Relaxed structures: C16H6Cl2N4

Hydrostatic pressure was applied to C16H6Cl2N4. The atoms and the lattice relaxed at each pressure.

C16H6Cl2N4 (P21/c), relaxed in r2SCAN+D4:
{"group": "P2_1/c", "cell": {"a": 3.748, "b": 19.249, "c": 8.976, "beta": 103.13}, "sites": [["C", "4e", 0.2638, 0.6795, 0.2688], ["C", "4e", 0.3274, 0.0823, 0.0306], ["C", "4e", 0.3608, 0.6935, 0.423], ["C", "4e", 0.3691, 0.6175, 0.2089], ["C", "4e", 0.3866, 0.5483, 0.0136], ["C", "4e", 0.4007, 0.5016, 0.8822], ["C", "4e", 0.4192, 0.0678, 0.1873], ["C", "4e", 0.4362, 0.1441, 0.9778], ["Cl", "4e", 0.3125, 0.1607, 0.7838], ["H", "4e", 0.1039, 0.7167, 0.1907], ["H", "4e", 0.1638, 0.0457, 0.9524], ["H", "4e", 0.283, 0.7422, 0.467], ["N", "4e", 0.2678, 0.6072, 0.0527], ["N", "4e", 0.2977, 0.0057, 0.2357]]}

C16H6Cl2N4 (P21/c), at 1.5 GPa, relaxed in r2SCAN+D3(BJ):
{"group": "P2_1/c", "cell": {"a": 3.562, "b": 18.664, "c": 8.911, "beta": 104.66}, "sites": [["C", "4e", 0.2333, 0.6839, 0.2674], ["C", "4e", 0.3272, 0.6977, 0.4241], ["C", "4e", 0.3454, 0.0827, 0.0258], ["C", "4e", 0.3497, 0.6205, 0.2081], ["C", "4e", 0.3808, 0.5499, 0.0118], ["C", "4e", 0.4031, 0.5022, 0.8804], ["C", "4e", 0.4329, 0.0687, 0.1846], ["C", "4e", 0.464, 0.1461, 0.9736], ["Cl", "4e", 0.345, 0.1607, 0.7761], ["H", "4e", 0.0674, 0.7224, 0.187], ["H", "4e", 0.1743, 0.0448, 0.9451], ["H", "4e", 0.2425, 0.7478, 0.4669], ["N", "4e", 0.2539, 0.6107, 0.0494], ["N", "4e", 0.3026, 0.0049, 0.2315]]}

C16H6Cl2N4 (P21/c), at 1.5 GPa, relaxed in rVV10:
{"group": "P2_1/c", "cell": {"a": 3.58, "b": 18.61, "c": 8.956, "beta": 105.4}, "sites": [["C", "4e", 0.226, 0.685, 0.2668], ["C", "4e", 0.32, 0.6987, 0.4243], ["C", "4e", 0.3455, 0.6213, 0.2078], ["C", "4e", 0.3466, 0.0833, 0.0245], ["C", "4e", 0.3791, 0.5502, 0.011], ["C", "4e", 0.4025, 0.5022, 0.88], ["C", "4e", 0.4342, 0.0693, 0.1838], ["C", "4e", 0.4684, 0.1468, 0.9725], ["Cl", "4e", 0.3482, 0.1609, 0.7732], ["H", "4e", 0.0579, 0.7238, 0.1856], ["H", "4e", 0.172, 0.0452, 0.9429], ["H", "4e", 0.233, 0.7493, 0.4667], ["N", "4e", 0.2493, 0.6115, 0.048], ["N", "4e", 0.301, 0.0049, 0.2302]]}

C16H6Cl2N4 (P21/c), at 1.5 GPa, relaxed in r2SCAN+D4:
{"group": "P2_1/c", "cell": {"a": 3.569, "b": 18.685, "c": 8.919, "beta": 104.74}, "sites": [["C", "4e", 0.233, 0.6836, 0.2667], ["C", "4e", 0.3268, 0.6974, 0.4233], ["C", "4e", 0.3458, 0.0827, 0.0264], ["C", "4e", 0.3495, 0.6203, 0.2077], ["C", "4e", 0.3806, 0.5498, 0.0117], ["C", "4e", 0.4031, 0.5022, 0.8803], ["C", "4e", 0.4332, 0.0687, 0.185], ["C", "4e", 0.4644, 0.1459, 0.9744], ["Cl", "4e", 0.3456, 0.1607, 0.7771], ["H", "4e", 0.0672, 0.722, 0.1862], ["H", "4e", 0.1748, 0.0449, 0.9456], ["H", "4e", 0.2419, 0.7475, 0.466], ["N", "4e", 0.2535, 0.6105, 0.0491], ["N", "4e", 0.3028, 0.0049, 0.2316]]}

C16H6Cl2N4 (P21/c), at 1.5 GPa, relaxed in HSE06+D3(BJ):
{"group": "P2_1/c", "cell": {"a": 3.611, "b": 18.647, "c": 8.909, "beta": 105.04}, "sites": [["C", "4e", 0.2389, 0.6835, 0.2668], ["C", "4e", 0.3334, 0.6973, 0.4232], ["C", "4e", 0.3386, 0.0832, 0.0261], ["C", "4e", 0.3547, 0.6203, 0.2079], ["C", "4e", 0.3822, 0.5498, 0.0118], ["C", "4e", 0.4017, 0.502, 0.8803], ["C", "4e", 0.4282, 0.069, 0.185], ["C", "4e", 0.4566, 0.1462, 0.974], ["Cl", "4e", 0.3378, 0.1613, 0.7774], ["H", "4e", 0.0726, 0.7219, 0.1863], ["H", "4e", 0.1673, 0.0454, 0.9452], ["H", "4e", 0.2481, 0.7473, 0.466], ["N", "4e", 0.2576, 0.6102, 0.0495], ["N", "4e", 0.3003, 0.0054, 0.2319]]}

C16H6Cl2N4 (P21/c), at 3 GPa, relaxed in r2SCAN+D3(BJ):
{"group": "P2_1/c", "cell": {"a": 3.462, "b": 18.379, "c": 8.853, "beta": 105.39}, "sites": [["C", "4e", 0.2142, 0.686, 0.2667], ["C", "4e", 0.3067, 0.6997, 0.4249], ["C", "4e", 0.3378, 0.622, 0.2077], ["C", "4e", 0.3558, 0.0831, 0.023], ["C", "4e", 0.3773, 0.5508, 0.0107], ["C", "4e", 0.4042, 0.5024, 0.8793], ["C", "4e", 0.4409, 0.0693, 0.183], ["C", "4e", 0.4807, 0.1471, 0.9711], ["Cl", "4e", 0.3646, 0.1605, 0.7717], ["H", "4e", 0.0438, 0.7251, 0.1847], ["H", "4e", 0.1795, 0.0446, 0.941], ["H", "4e", 0.2177, 0.7494, 0.9671], ["N", "4e", 0.2452, 0.6125, 0.0476], ["N", "4e", 0.3051, 0.0046, 0.229]]}

C16H6Cl2N4 (P21/c), at 3 GPa, relaxed in rVV10:
{"group": "P2_1/c", "cell": {"a": 3.483, "b": 18.365, "c": 8.901, "beta": 106.1}, "sites": [["C", "4e", 0.2064, 0.6867, 0.2653], ["C", "4e", 0.2987, 0.7006, 0.4242], ["C", "4e", 0.3332, 0.6226, 0.2069], ["C", "4e", 0.3582, 0.0837, 0.0223], ["C", "4e", 0.3756, 0.5509, 0.0099], ["C", "4e", 0.404, 0.5024, 0.879], ["C", "4e", 0.4431, 0.0698, 0.1827], ["C", "4e", 0.4863, 0.1478, 0.9708], ["Cl", "4e", 0.3692, 0.1607, 0.7698], ["H", "4e", 0.034, 0.726, 0.1825], ["H", "4e", 0.1787, 0.0451, 0.9393], ["H", "4e", 0.2075, 0.7482, 0.9658], ["N", "4e", 0.2403, 0.613, 0.0459], ["N", "4e", 0.3042, 0.0047, 0.2279]]}

C16H6Cl2N4 (P21/c), at 3 GPa, relaxed in r2SCAN+D4:
{"group": "P2_1/c", "cell": {"a": 3.468, "b": 18.393, "c": 8.862, "beta": 105.57}, "sites": [["C", "4e", 0.2129, 0.6857, 0.2656], ["C", "4e", 0.3052, 0.6995, 0.4237], ["C", "4e", 0.3369, 0.6218, 0.2071], ["C", "4e", 0.357, 0.0831, 0.0236], ["C", "4e", 0.377, 0.5507, 0.0105], ["C", "4e", 0.4044, 0.5024, 0.8792], ["C", "4e", 0.4419, 0.0693, 0.1835], ["C", "4e", 0.4822, 0.147, 0.9721], ["Cl", "4e", 0.3666, 0.1605, 0.7729], ["H", "4e", 0.0426, 0.7247, 0.1834], ["H", "4e", 0.1807, 0.0447, 0.9415], ["H", "4e", 0.2158, 0.7497, 0.9657], ["N", "4e", 0.2445, 0.6123, 0.0471], ["N", "4e", 0.3056, 0.0047, 0.229]]}

C16H6Cl2N4 (P21/c), at 3 GPa, relaxed in HSE06+D3(BJ):
{"group": "P2_1/c", "cell": {"a": 3.494, "b": 18.348, "c": 8.855, "beta": 105.8}, "sites": [["C", "4e", 0.2201, 0.6859, 0.266], ["C", "4e", 0.3131, 0.6995, 0.4238], ["C", "4e", 0.3427, 0.6219, 0.2074], ["C", "4e", 0.3499, 0.0835, 0.0234], ["C", "4e", 0.3786, 0.5508, 0.0107], ["C", "4e", 0.4033, 0.5023, 0.8792], ["C", "4e", 0.4368, 0.0695, 0.1835], ["C", "4e", 0.4738, 0.1472, 0.9717], ["Cl", "4e", 0.3576, 0.161, 0.7731], ["H", "4e", 0.0501, 0.725, 0.1838], ["H", "4e", 0.1738, 0.045, 0.9411], ["H", "4e", 0.2242, 0.7496, 0.9658], ["N", "4e", 0.2489, 0.6122, 0.0476], ["N", "4e", 0.3036, 0.005, 0.2295]]}

C16H6Cl2N4 (P21/c), at 6 GPa, relaxed in r2SCAN+D3(BJ):
{"group": "P2_1/c", "cell": {"a": 3.337, "b": 18.017, "c": 8.78, "beta": 107.19}, "sites": [["C", "4e", 0.1741, 0.6883, 0.2608], ["C", "4e", 0.2639, 0.7024, 0.4211], ["C", "4e", 0.3129, 0.6238, 0.2042], ["C", "4e", 0.3702, 0.5517, 0.008], ["C", "4e", 0.3784, 0.0841, 0.0205], ["C", "4e", 0.4075, 0.5026, 0.8775], ["C", "4e", 0.4584, 0.0703, 0.1821], ["C", "4e", 0.4836, 0.6488, 0.5292], ["Cl", "4e", 0.4099, 0.1606, 0.769], ["H", "4e", 0.005, 0.2276, 0.3249], ["H", "4e", 0.1662, 0.7459, 0.9614], ["H", "4e", 0.1927, 0.0451, 0.9355], ["N", "4e", 0.2271, 0.6144, 0.0422], ["N", "4e", 0.3118, 0.0047, 0.2251]]}

C16H6Cl2N4 (P21/c), at 6 GPa, relaxed in rVV10:
{"group": "P2_1/c", "cell": {"a": 3.357, "b": 18.051, "c": 8.801, "beta": 106.86}, "sites": [["C", "4e", 0.1777, 0.689, 0.2637], ["C", "4e", 0.2685, 0.703, 0.4247], ["C", "4e", 0.3152, 0.6243, 0.2061], ["C", "4e", 0.3706, 0.5518, 0.0084], ["C", "4e", 0.3748, 0.0843, 0.0188], ["C", "4e", 0.4065, 0.5026, 0.8776], ["C", "4e", 0.456, 0.0705, 0.1807], ["C", "4e", 0.4881, 0.6491, 0.5321], ["Cl", "4e", 0.3997, 0.1604, 0.7645], ["H", "4e", 0.0013, 0.2286, 0.3215], ["H", "4e", 0.172, 0.7449, 0.9653], ["H", "4e", 0.1878, 0.0452, 0.934], ["N", "4e", 0.2274, 0.6149, 0.0433], ["N", "4e", 0.3091, 0.0045, 0.2246]]}

C16H6Cl2N4 (P21/c), at 6 GPa, relaxed in r2SCAN+D4:
{"group": "P2_1/c", "cell": {"a": 3.34, "b": 18.029, "c": 8.778, "beta": 107.14}, "sites": [["C", "4e", 0.1744, 0.6881, 0.2608], ["C", "4e", 0.2641, 0.7022, 0.421], ["C", "4e", 0.3129, 0.6236, 0.2042], ["C", "4e", 0.3701, 0.5517, 0.008], ["C", "4e", 0.3786, 0.0841, 0.0207], ["C", "4e", 0.4074, 0.5026, 0.8774], ["C", "4e", 0.4586, 0.0703, 0.1822], ["C", "4e", 0.4836, 0.6487, 0.529], ["Cl", "4e", 0.4098, 0.1606, 0.7693], ["H", "4e", 0.0044, 0.2274, 0.3249], ["H", "4e", 0.1666, 0.7461, 0.9613], ["H", "4e", 0.1932, 0.0452, 0.9357], ["N", "4e", 0.227, 0.6143, 0.0423], ["N", "4e", 0.3117, 0.0047, 0.2251]]}

C16H6Cl2N4 (P21/c), at 6 GPa, relaxed in HSE06+D3(BJ):
{"group": "P2_1/c", "cell": {"a": 3.353, "b": 17.984, "c": 8.77, "beta": 107.31}, "sites": [["C", "4e", 0.1801, 0.6882, 0.2612], ["C", "4e", 0.2701, 0.7022, 0.4212], ["C", "4e", 0.3173, 0.6237, 0.2046], ["C", "4e", 0.3713, 0.5517, 0.0082], ["C", "4e", 0.3733, 0.0843, 0.0204], ["C", "4e", 0.4069, 0.5025, 0.8775], ["C", "4e", 0.4552, 0.0704, 0.1821], ["C", "4e", 0.4901, 0.6488, 0.5295], ["Cl", "4e", 0.4033, 0.161, 0.7694], ["H", "4e", 0.0019, 0.7277, 0.1756], ["H", "4e", 0.1728, 0.7461, 0.9615], ["H", "4e", 0.1881, 0.0452, 0.9354], ["N", "4e", 0.2307, 0.6142, 0.0428], ["N", "4e", 0.3114, 0.0048, 0.2256]]}
